YAu2Al3 (P6/mmm)

YAu2Al3 was modelled from YCu2Al3 (P6/mmm) by replacing Cu by Au.

Method
Structure relaxed by r2SCAN in our DFT code. Relaxed separately: PBEsol (our DFT code).

Computing times, on virtual CPUs of a shared Intel Xeon server
Method | k-points | One run
r2SCAN (our DFT code) | 9×9×10 | 69 s on 1 CPU
PBEsol (our DFT code) | 9×9×10 | 49 s on 1 CPU
MGGAC (VASP) | 9×9×10 | not given
r2SCAN+SOC (our DFT code) | 9×9×10 | 2 min on 1 CPU
HSE06 (our DFT code) | 7×7×8 | 72 s on 4 CPUs
HSEsol (our DFT code) | 7×7×8 | 66 s on 4 CPUs
One run is the wall time to compute the 6-atom cell from scratch, at fixed geometry with those k-points, plus any analysis of its bands, orbitals and charges, which differs between methods.

The plasma energy is the unscreened one, from the bands' slopes on the Fermi surface, which was sampled on a fine grid of its own, and not on the k-mesh. It is not the plasmon's energy, which is shifted by transitions between bands. Among metals that have been measured, Drude fits to optical data mostly come within 10% of such values for simple and noble metals. They are up to about 40% lower for transition metals and their compounds, and lower still for strongly correlated ones. The mean over directions is a root mean square. Spin-orbit coupling can matter with Au: in tests on metals with 5d elements, it lowered the plasma energy by 5% typically and 17% at most. The resistivity is only the part that phonons cause in a perfect, ordered crystal, by the Boltzmann equation with harmonic phonons and no thermal expansion. In tests, half of 74 compounds measured 1.1 to 2 times r2SCAN's value, or 1.2 to 2.1 times PBEsol's, in part from their defects. A quarter measured more, carbides often several times as much, and a few about a third less than was computed. Spin-orbit coupling is left out, and can matter with Au: in tests with Ta, W, Re, Ir and Pt, leaving it out put the resistivity 4 to 36% low. The mean over directions is the inverse of the mean conductivity, and is near a polycrystal's value.

Structure
data_YAu2Al3
_symmetry_space_group_name_H-M 'P6/mmm'
_symmetry_Int_Tables_number 191
_cell_length_a 5.492
_cell_length_b 5.492
_cell_length_c 4.263
_cell_angle_alpha 90
_cell_angle_beta 90
_cell_angle_gamma 120
loop_
_atom_site_label
_atom_site_fract_x
_atom_site_fract_y
_atom_site_fract_z
Al1 0 0.5 0.5
Au1 0.3333 0.6667 0
Y1 0 0 0

Properties
Property | Method and value
Formation energy (eV/atom) | r2SCAN gives −0.661, PBEsol gives −0.631
Volume per atom (Å³) | r2SCAN gives 18.56, PBEsol gives 18.31
Resistivity from phonons at 300 K (mean over directions), in μΩ cm | r2SCAN gives 14.8, PBEsol gives 16.5
Drude plasma energy (mean over directions), in eV | r2SCAN gives 5.51, PBEsol gives 5.39

It has no band gap in r2SCAN. It has none in HSE06 or HSEsol either.

Stability
At 0 K, r2SCAN finds no imaginary vibration in a supercell of 72 atoms.